Relaxed structures: YAgS2

In YAgS2, every S atom was replaced by O, Se or Te. Each began in the structure of YAgS2, and the atoms and the lattice relaxed within its symmetry.

YAgS2 (P2/m), relaxed in rMS-RPBEl (VASP):
{"group": "P2/m", "cell": {"a": 6.695, "b": 4.06, "c": 7.033, "beta": 90.06}, "sites": [["Ag", "2m", 0.41, 0, 0.6927], ["S", "2m", 0.2174, 0, 0.3339], ["S", "2n", 0.2207, 0.5, 0.8342], ["Y", "1a", 0, 0, 0], ["Y", "1f", 0, 0.5, 0.5]]}

YAgO2 (P2/m), unstable to distortion according to a learned potential, relaxed in PBEsol (our DFT code):
{"group": "P2/m", "cell": {"a": 5.875, "b": 3.401, "c": 6.066, "beta": 92.48}, "sites": [["Ag", "2m", 0.4682, 0, 0.257], ["O", "2m", 0.175, 0, 0.6775], ["O", "2n", 0.1901, 0.5, 0.1766], ["Y", "1a", 0, 0, 0], ["Y", "1f", 0, 0.5, 0.5]]}

YAgO2 (P2/m), unstable to distortion according to a learned potential, relaxed in rMS-RPBEl (VASP):
{"group": "P2/m", "cell": {"a": 6.044, "b": 3.441, "c": 6.157, "beta": 93.72}, "sites": [["Ag", "2m", 0.4727, 0, 0.2575], ["O", "2m", 0.1727, 0, 0.6812], ["O", "2n", 0.1864, 0.5, 0.1807], ["Y", "1a", 0, 0, 0], ["Y", "1f", 0, 0.5, 0.5]]}

YAgSe2 (P2/m), relaxed in rMS-RPBEl (VASP):
{"group": "P2/m", "cell": {"a": 6.944, "b": 4.224, "c": 7.3, "beta": 90.23}, "sites": [["Ag", "2m", 0.394, 0, 0.3268], ["Se", "2m", 0.224, 0, 0.6695], ["Se", "2n", 0.2265, 0.5, 0.164], ["Y", "1a", 0, 0, 0], ["Y", "1f", 0, 0.5, 0.5]]}

YAgTe2 (P2/m), relaxed in r2SCAN (our DFT code):
{"group": "P2/m", "cell": {"a": 7.354, "b": 4.463, "c": 7.711, "beta": 90.88}, "sites": [["Ag", "2m", 0.3865, 0, 0.3386], ["Te", "2m", 0.2323, 0, 0.6756], ["Te", "2n", 0.2383, 0.5, 0.1628], ["Y", "1a", 0, 0, 0], ["Y", "1f", 0, 0.5, 0.5]]}

YAgTe2 (P2/m), relaxed in rMS-RPBEl (VASP):
{"group": "P2/m", "cell": {"a": 7.306, "b": 4.488, "c": 7.736, "beta": 91.39}, "sites": [["Ag", "2m", 0.378, 0, 0.3413], ["Te", "2m", 0.2366, 0, 0.6773], ["Te", "2n", 0.2399, 0.5, 0.1652], ["Y", "1a", 0, 0, 0], ["Y", "1f", 0, 0.5, 0.5]]}

YAgSe2 (P2/m), held on the lattice of YAgS2, relaxed in r2SCAN (our DFT code):
{"group": "P2/m", "cell": {"a": 6.67, "b": 4.029, "c": 6.958, "beta": 91.57}, "sites": [["Ag", "2m", 0.3925, 0, 0.6823], ["Se", "2m", 0.227, 0, 0.3319], ["Se", "2n", 0.2438, 0.5, 0.8576], ["Y", "1a", 0, 0, 0], ["Y", "1f", 0, 0.5, 0.5]]}

YAgSe2 (P2/m), held on the lattice of YAgS2, relaxed in rMS-RPBEl (VASP):
{"group": "P2/m", "cell": {"a": 6.696, "b": 4.06, "c": 7.034, "beta": 90.03}, "sites": [["Ag", "2m", 0.3834, 0, 0.6705], ["Se", "2m", 0.2307, 0, 0.3248], ["Se", "2n", 0.2424, 0.5, 0.8498], ["Y", "1a", 0, 0, 0], ["Y", "1f", 0, 0.5, 0.5]]}
